Relaxed structures: Ag

Films of Ag with (10-10) faces were cut to different thicknesses. Each has the bulk's composition, and bare surfaces. The in-plane lattice was held at the bulk's, and all atoms relaxed.

The (10-10) surface of Ag (P63/mmc), 4.9 Å film, relaxed in PBEsol (VASP):
8
Lattice="2.8526 0 0 0 9.4417 0 0 0 17.1174" pbc="T T F"
Ag 0 2.36 6.842
Ag 1.426 0.016 7.337
Ag 1.426 4.705 7.337
Ag 0 7.081 7.84
Ag 1.426 2.36 9.278
Ag 0 4.736 9.781
Ag 0 9.426 9.781
Ag 1.426 7.081 10.275

The (10-10) surface of Ag (P63/mmc), 7.4 Å film, relaxed in PBEsol (VASP):
12
Lattice="2.8526 0 0 0 9.4417 0 0 0 19.5878" pbc="T T F"
Ag 0 2.36 6.636
Ag 1.426 0.005 7.325
Ag 1.426 4.716 7.325
Ag 0 7.081 8.07
Ag 1.426 2.36 9.044
Ag 0 0 9.794
Ag 0 4.721 9.794
Ag 1.426 7.081 10.544
Ag 0 2.36 11.518
Ag 1.426 4.725 12.262
Ag 1.426 9.437 12.262
Ag 0 7.081 12.952
